Relaxed structures: Pt2Te3

One point defect at a time was put into Pt2Te3: Te vacancy; Pt vacancy; Te interstitial. The perfect cell has 30 atoms. Its lattice was held, and the atoms relaxed.

A neutral Te vacancy in Pt2Te3 (R-3c), 30-atom cell, relaxed in r2SCAN:
{"group": "C2", "cell": {"a": 11.977, "b": 6.915, "c": 18.179, "beta": 90.0}, "sites": [["Pt", "4c", 0.0024, 0.3322, 0.899], ["Pt", "4c", 0.004, 0.3295, 0.6008], ["Pt", "4c", 0.1585, 0.8335, 0.2681], ["Pt", "4c", 0.1651, 0.8294, 0.0682], ["Pt", "4c", 0.1709, 0.8386, 0.5649], ["Pt", "4c", 0.1728, 0.8302, 0.7615], ["Te", "2a", 0, 0.0315, 0], ["Te", "4c", 0.0111, 0.6848, 0.1682], ["Te", "4c", 0.0232, 0.9753, 0.6627], ["Te", "4c", 0.1475, 0.1883, 0.4991], ["Te", "4c", 0.1494, 0.4792, 0.0005], ["Te", "4c", 0.1637, 0.1316, 0.1683], ["Te", "4c", 0.1689, 0.5384, 0.6585], ["Te", "4c", 0.1726, 0.4948, 0.3372], ["Te", "4c", 0.1868, 0.183, 0.8298]]}

A neutral Te vacancy in Pt2Te3 (R-3c), 30-atom cell, relaxed in PBEsol:
{"group": "C2", "cell": {"a": 11.922, "b": 6.883, "c": 17.874, "beta": 90.0}, "sites": [["Pt", "4c", 0.0013, 0.3327, 0.8972], ["Pt", "4c", 0.0022, 0.3287, 0.6016], ["Pt", "4c", 0.1627, 0.8354, 0.2701], ["Pt", "4c", 0.1658, 0.8295, 0.0665], ["Pt", "4c", 0.1702, 0.8385, 0.5638], ["Pt", "4c", 0.1704, 0.8311, 0.7627], ["Te", "2a", 0, 0.0334, 0], ["Te", "4c", 0.0144, 0.6856, 0.1688], ["Te", "4c", 0.0208, 0.9746, 0.662], ["Te", "4c", 0.1478, 0.1883, 0.4997], ["Te", "4c", 0.1484, 0.4789, 0.0001], ["Te", "4c", 0.1657, 0.1305, 0.1682], ["Te", "4c", 0.1669, 0.5386, 0.6588], ["Te", "4c", 0.1759, 0.4919, 0.337], ["Te", "4c", 0.186, 0.1835, 0.83]]}

A neutral Pt vacancy in Pt2Te3 (R-3c), 30-atom cell, relaxed in r2SCAN:
29
Lattice="-6.9147 0 0 3.4573 -5.9883 0 0 0 18.1792" pbc="T T T"
Pt -3.457 -1.996 0.289
Te -1.022 -5.775 1.514
Te 2.055 -3.986 1.514
Te -1.033 -2.215 1.514
Pt 0 0 2.735
Pt 0 -3.992 3.349
Te -2.434 -4.192 4.565
Te -5.871 -1.784 4.565
Te -2.067 -0.012 4.565
Pt -3.457 -1.996 5.816
Pt 0 0 6.385
Te -4.474 -3.802 7.641
Te -1.386 -1.974 7.641
Te -4.513 -0.213 7.641
Pt 0 -3.992 8.854
Pt -3.457 -1.996 9.476
Te 1.084 -5.756 10.612
Te -2.07 -4.049 10.612
Te 0.986 -2.171 10.612
Pt 0 -3.992 12.452
Te -4.398 -4.082 13.525
Te -1.18 -1.768 13.525
Te -4.793 -0.138 13.525
Pt -3.457 -1.996 14.934
Pt 0 0 15.234
Te -2.46 -3.858 16.655
Te -5.568 -1.929 16.655
Te -2.344 -0.201 16.655
Pt 0 -3.992 17.843

A neutral Pt vacancy in Pt2Te3 (R-3c), 30-atom cell, relaxed in PBEsol:
29
Lattice="-6.8834 0 0 3.4417 -5.9612 0 0 0 17.8741" pbc="T T T"
Pt -3.442 -1.987 0.301
Te -1.012 -5.738 1.483
Te 2.033 -3.969 1.483
Te -1.021 -2.216 1.483
Pt 0 0 2.662
Pt 0 -3.974 3.328
Te -2.43 -4.185 4.497
Te -5.851 -1.764 4.497
Te -2.044 -0.012 4.497
Pt -3.442 -1.987 5.707
Pt 0 0 6.324
Te -4.453 -3.773 7.536
Te -1.39 -1.97 7.536
Te -4.482 -0.218 7.536
Pt 0 -3.974 8.709
Pt -3.442 -1.987 9.362
Te 1.115 -5.736 10.456
Te -2.083 -4.058 10.456
Te 0.969 -2.128 10.456
Pt 0 -3.974 12.253
Te -4.367 -4.073 13.254
Te -1.173 -1.745 13.254
Te -4.786 -0.143 13.254
Pt -3.442 -1.987 14.641
Pt 0 0 14.968
Te -2.456 -3.834 16.363
Te -5.534 -1.918 16.363
Te -2.335 -0.21 16.363
Pt 0 -3.974 17.504

A neutral Te interstitial in Pt2Te3 (R-3c), 30-atom cell, relaxed in r2SCAN:
{"group": "P-3", "cell": {"a": 6.915, "c": 18.179}, "sites": [["Pt", "2c", 0, 0, 0.1602], ["Pt", "2c", 0, 0, 0.3549], ["Pt", "2d", "1/3", "2/3", 0.1958], ["Pt", "2d", "1/3", "2/3", 0.4823], ["Pt", "2d", "1/3", "2/3", 0.6791], ["Pt", "2d", "1/3", "2/3", 0.9891], ["Te", "1a", 0, 0, 0], ["Te", "6g", 0, 0.3009, 0.7435], ["Te", "6g", 0.0259, 0.3801, 0.0905], ["Te", "6g", 0.0339, 0.6677, 0.581]]}

A neutral Te interstitial in Pt2Te3 (R-3c), 30-atom cell, relaxed in PBEsol:
{"group": "P-3", "cell": {"a": 6.883, "c": 17.874}, "sites": [["Pt", "2c", 0, 0, 0.159], ["Pt", "2c", 0, 0, 0.3566], ["Pt", "2d", "1/3", "2/3", 0.198], ["Pt", "2d", "1/3", "2/3", 0.4806], ["Pt", "2d", "1/3", "2/3", 0.6803], ["Pt", "2d", "1/3", "2/3", 0.9876], ["Te", "1a", 0, 0, 0], ["Te", "6g", 0.0006, 0.2997, 0.7433], ["Te", "6g", 0.0278, 0.3833, 0.0911], ["Te", "6g", 0.0353, 0.6677, 0.5809]]}
